Relaxed structures: CdVO3

Films of CdVO3 with (100) faces were cut to different thicknesses. Each has the bulk's composition, and bare surfaces. The in-plane lattice was held at the bulk's, and all atoms relaxed.

CdVO3 (Pnma), spin-polarized, relaxed in r2SCAN+D3(BJ):
{"group": "Pnma", "cell": {"a": 14.214, "b": 3.571, "c": 5.213}, "sites": [["Cd", "4c", 0.179, 0.25, 0.1291], ["O", "4c", 0.0562, 0.25, 0.4601], ["O", "4c", 0.109, 0.75, 0.8947], ["O", "4c", 0.1932, 0.75, 0.3919], ["V", "4c", 0.0811, 0.75, 0.584]]}

The (100) surface of CdVO3 (Pnma), 7.1 Å film, spin-polarized, relaxed in HSE06:
10
Lattice="3.5696 0 0 0 5.2778 0 0 0 18.463" pbc="T T F"
O 2.677 0.911 6.59
Cd 0.892 2.1 6.818
O 2.677 3.48 7.386
V 2.677 5.033 8.004
O 0.892 0.3 8.476
O 2.677 4.977 9.987
V 0.892 0.245 10.459
O 0.892 1.797 11.077
Cd 2.677 3.178 11.645
O 0.892 4.366 11.873

The (100) surface of CdVO3 (Pnma), 7.1 Å film, spin-polarized, relaxed in PBEsol:
10
Lattice="3.5478 0 0 0 5.275 0 0 0 18.463" pbc="T T F"
O 2.661 0.897 6.597
Cd 0.887 2.147 6.856
O 2.661 3.458 7.378
V 2.661 5.046 7.992
O 0.887 0.264 8.482
O 2.661 5.011 9.981
V 0.887 0.229 10.471
O 0.887 1.817 11.085
Cd 2.661 3.128 11.607
O 0.887 4.378 11.866

The (100) surface of CdVO3 (Pnma), 7.1 Å film, spin-polarized, relaxed in r2SCAN:
10
Lattice="3.5724 0 0 0 5.2575 0 0 0 18.463" pbc="T T F"
O 2.679 0.854 6.565
Cd 0.893 2.07 6.831
O 2.679 3.398 7.429
V 2.679 4.987 8.003
O 0.893 0.271 8.468
O 2.679 4.986 9.995
V 0.893 0.27 10.46
O 0.893 1.859 11.034
Cd 2.679 3.188 11.632
O 0.893 4.403 11.898

The (100) surface of CdVO3 (Pnma), 7.1 Å film, spin-polarized, relaxed in r2SCAN+D3(BJ):
10
Lattice="3.5715 0 0 0 5.2111 0 0 0 18.463" pbc="T T F"
O 2.679 0.801 6.55
Cd 0.893 2.02 6.827
O 2.679 3.318 7.469
V 2.679 4.917 8.01
O 0.893 0.25 8.464
O 2.679 4.961 9.998
V 0.893 0.294 10.453
O 0.893 1.893 10.994
Cd 2.679 3.191 11.636
O 0.893 4.411 11.913

The (100) surface of CdVO3 (Pnma), 14.3 Å film, spin-polarized, relaxed in HSE06:
20
Lattice="3.5696 0 0 0 5.2778 0 0 0 25.6027" pbc="T T F"
O 2.677 0.832 6.577
Cd 0.892 2.026 6.804
O 2.677 3.402 7.375
V 2.677 4.954 7.991
O 0.892 0.224 8.439
O 2.677 4.967 9.99
V 0.892 0.313 10.389
O 0.892 1.903 10.843
Cd 2.677 3.206 11.821
O 0.892 4.561 11.97
O 2.677 1.922 13.633
Cd 0.892 0.567 13.781
O 2.677 4.542 14.76
V 2.677 2.952 15.214
O 0.892 2.328 15.613
O 2.677 2.863 17.164
V 0.892 2.316 17.612
O 0.892 0.763 18.228
Cd 2.677 4.665 18.799
O 0.892 3.471 19.026

The (100) surface of CdVO3 (Pnma), 14.3 Å film, spin-polarized, relaxed in PBEsol:
20
Lattice="3.5478 0 0 0 5.275 0 0 0 25.6027" pbc="T T F"
O 2.661 0.831 6.599
Cd 0.887 2.083 6.852
O 2.661 3.393 7.372
V 2.661 4.976 7.993
O 0.887 0.197 8.461
O 2.661 4.989 9.994
V 0.887 0.3 10.412
O 0.887 1.916 10.873
Cd 2.661 3.158 11.81
O 0.887 4.531 11.966
O 2.661 1.894 13.637
Cd 0.887 0.52 13.792
O 2.661 4.554 14.73
V 2.661 2.938 15.19
O 0.887 2.352 15.609
O 2.661 2.835 17.142
V 0.887 2.339 17.61
O 0.887 0.755 18.23
Cd 2.661 4.72 18.75
O 0.887 3.469 19.004

The (100) surface of CdVO3 (Pnma), 14.3 Å film, spin-polarized, relaxed in r2SCAN:
20
Lattice="3.5724 0 0 0 5.2575 0 0 0 25.6027" pbc="T T F"
O 2.679 0.78 6.567
Cd 0.893 2.001 6.828
O 2.679 3.326 7.427
V 2.679 4.912 8.004
O 0.893 0.2 8.446
O 2.679 4.969 10.008
V 0.893 0.342 10.4
O 0.893 1.961 10.821
Cd 2.679 3.215 11.797
O 0.893 4.582 11.986
O 2.679 1.953 13.617
Cd 0.893 0.586 13.806
O 2.679 4.59 14.782
V 2.679 2.971 15.203
O 0.893 2.34 15.595
O 2.679 2.829 17.157
V 0.893 2.283 17.599
O 0.893 0.697 18.176
Cd 2.679 4.63 18.775
O 0.893 3.409 19.036

The (100) surface of CdVO3 (Pnma), 14.3 Å film, spin-polarized, relaxed in r2SCAN+D3(BJ):
20
Lattice="3.5715 0 0 0 5.2111 0 0 0 25.6027" pbc="T T F"
O 2.679 0.729 6.569
Cd 0.893 1.954 6.842
O 2.679 3.248 7.486
V 2.679 4.844 8.028
O 0.893 0.182 8.459
O 2.679 4.947 10.026
V 0.893 0.368 10.406
O 0.893 1.993 10.795
Cd 2.679 3.213 11.787
O 0.893 4.578 11.997
O 2.679 1.973 13.606
Cd 0.893 0.608 13.816
O 2.679 4.598 14.808
V 2.679 2.973 15.197
O 0.893 2.341 15.577
O 2.679 2.787 17.144
V 0.893 2.239 17.574
O 0.893 0.642 18.117
Cd 2.679 4.56 18.761
O 0.893 3.335 19.034

The (100) surface of CdVO3 (Pnma), 21.4 Å film, spin-polarized, relaxed in HSE06:
30
Lattice="3.5696 0 0 0 5.2778 0 0 0 32.7425" pbc="T T F"
O 2.677 0.89 6.563
Cd 0.892 2.085 6.791
O 2.677 3.46 7.366
V 2.677 5.014 7.978
O 0.892 0.285 8.426
O 2.677 5.032 9.978
V 0.892 0.381 10.374
O 0.892 1.972 10.827
Cd 2.677 3.277 11.807
O 0.892 4.632 11.958
O 2.677 1.999 13.62
Cd 0.892 0.64 13.766
O 2.677 4.614 14.749
V 2.677 3.027 15.204
O 0.892 2.391 15.578
O 2.677 2.887 17.165
V 0.892 2.251 17.538
O 0.892 0.663 17.993
Cd 2.677 4.637 18.977
O 0.892 3.279 19.122
O 2.677 0.646 20.784
Cd 0.892 2.001 20.936
O 2.677 3.306 21.916
V 2.677 4.897 22.368
O 0.892 0.246 22.765
O 2.677 4.993 24.317
V 0.892 0.264 24.764
O 0.892 1.818 25.376
Cd 2.677 3.193 25.951
O 0.892 4.388 26.18

The (100) surface of CdVO3 (Pnma), 21.4 Å film, spin-polarized, relaxed in PBEsol:
30
Lattice="3.5478 0 0 0 5.275 0 0 0 32.7425" pbc="T T F"
O 2.661 0.891 6.599
Cd 0.887 2.143 6.853
O 2.661 3.452 7.373
V 2.661 5.036 7.993
O 0.887 0.256 8.46
O 2.661 5.051 9.993
V 0.887 0.361 10.412
O 0.887 1.977 10.872
Cd 2.661 3.218 11.813
O 0.887 4.593 11.965
O 2.661 1.959 13.639
Cd 0.887 0.584 13.79
O 2.661 4.615 14.727
V 2.661 3.005 15.195
O 0.887 2.405 15.588
O 2.661 2.87 17.154
V 0.887 2.27 17.547
O 0.887 0.66 18.016
Cd 2.661 4.691 18.952
O 0.887 3.316 19.103
O 2.661 0.682 20.777
Cd 0.887 2.057 20.929
O 2.661 3.298 21.87
V 2.661 4.914 22.33
O 0.887 0.224 22.749
O 2.661 5.019 24.282
V 0.887 0.239 24.749
O 0.887 1.823 25.37
Cd 2.661 3.132 25.889
O 0.887 4.384 26.143

The (100) surface of CdVO3 (Pnma), 21.4 Å film, spin-polarized, relaxed in r2SCAN:
30
Lattice="3.5724 0 0 0 5.2575 0 0 0 32.7425" pbc="T T F"
O 2.679 0.845 6.565
Cd 0.893 2.065 6.826
O 2.679 3.39 7.425
V 2.679 4.976 8.002
O 0.893 0.264 8.443
O 2.679 5.035 10.006
V 0.893 0.409 10.397
O 0.893 2.027 10.818
Cd 2.679 3.281 11.796
O 0.893 4.648 11.983
O 2.679 2.025 13.619
Cd 0.893 0.654 13.8
O 2.679 4.656 14.778
V 2.679 3.043 15.206
O 0.893 2.399 15.574
O 2.679 2.859 17.169
V 0.893 2.215 17.536
O 0.893 0.601 17.964
Cd 2.679 4.603 18.942
O 0.893 3.233 19.124
O 2.679 0.609 20.76
Cd 0.893 1.976 20.946
O 2.679 3.23 21.924
V 2.679 4.849 22.345
O 0.893 0.222 22.737
O 2.679 4.993 24.299
V 0.893 0.281 24.741
O 0.893 1.867 25.317
Cd 2.679 3.192 25.916
O 0.893 4.413 26.178

The (100) surface of CdVO3 (Pnma), 21.4 Å film, spin-polarized, relaxed in r2SCAN+D3(BJ):
30
Lattice="3.5715 0 0 0 5.2111 0 0 0 32.7425" pbc="T T F"
O 2.679 0.809 6.585
Cd 0.893 2.034 6.857
O 2.679 3.328 7.5
V 2.679 4.924 8.044
O 0.893 0.261 8.475
O 2.679 5.022 10.042
V 0.893 0.443 10.422
O 0.893 2.067 10.813
Cd 2.679 3.287 11.806
O 0.893 4.652 12.013
O 2.679 2.048 13.625
Cd 0.893 0.679 13.83
O 2.679 4.668 14.826
V 2.679 3.047 15.219
O 0.893 2.401 15.572
O 2.679 2.81 17.17
V 0.893 2.164 17.524
O 0.893 0.543 17.917
Cd 2.679 4.533 18.913
O 0.893 3.163 19.118
O 2.679 0.559 20.73
Cd 0.893 1.924 20.936
O 2.679 3.144 21.929
V 2.679 4.768 22.32
O 0.893 0.189 22.701
O 2.679 4.95 24.267
V 0.893 0.288 24.698
O 0.893 1.883 25.242
Cd 2.679 3.177 25.885
O 0.893 4.402 26.157
